Computed properties of Ag2CdSn (Pm)

The starting structure is that of Ag3Sn (Pmmn), with 1/3 of the Ag replaced by Cd in one ordered arrangement.

Method
We optimised the atoms and lattice with plane-wave r2SCAN in VASP, keeping the symmetry. For comparison we relaxed it with PBEsol (VASP) and the machine-learned potential PET-OMat-S.

Computing times, on virtual CPUs of a shared Intel Xeon server
Method | k-points | One run
r2SCAN (VASP) | 7×7×6 | 5 min on 2 CPUs
PBEsol (VASP) | 7×7×6 | 4.2 min on 1 CPU
PET-OMat-S | n/a | under 1 s on 1 CPU
One run is the wall time to compute the 8-atom cell from scratch, at fixed geometry with those k-points, plus any analysis of its bands, orbitals and charges, which differs between methods.

The density of states is a broadened average over interpolated bands, and can be 20% or more from the value at the Fermi level itself.

Structure
The crystal is monoclinic (Pm). Its primitive cell in fractional coordinates:
a, b, c = 5.25, 5.018, 6.126 Å; α, β, γ = 90°, 90.04°, 90°
Ag 0.3321 0.5 0
Ag 0.1657 0 0.749
Ag 0.153 0 0.2452
Ag 0.8434 0.5 0.2464
Cd 0.677 0 0.4999
Cd 0.847 0.5 0.7641
Sn 0.653 0 0.0061
Sn 0.3289 0.5 0.4892

Properties
Formation energy (eV/atom): r2SCAN gives 0.058, PBEsol gives −0.004, PET-OMat-S gives 0.004
Volume per atom (Å³): r2SCAN gives 20.17, PBEsol gives 19.48, PET-OMat-S gives 21.16
Bulk modulus (GPa): PET-OMat-S gives 57
Density of states at E_F (states/eV per atom): r2SCAN gives 0.24, PBEsol gives 0.28

It has no band gap in r2SCAN.

Stability
At 0 K, PET-OMat-S finds no imaginary vibration in a supercell of 64 atoms. In r2SCAN it is unstable against its elements.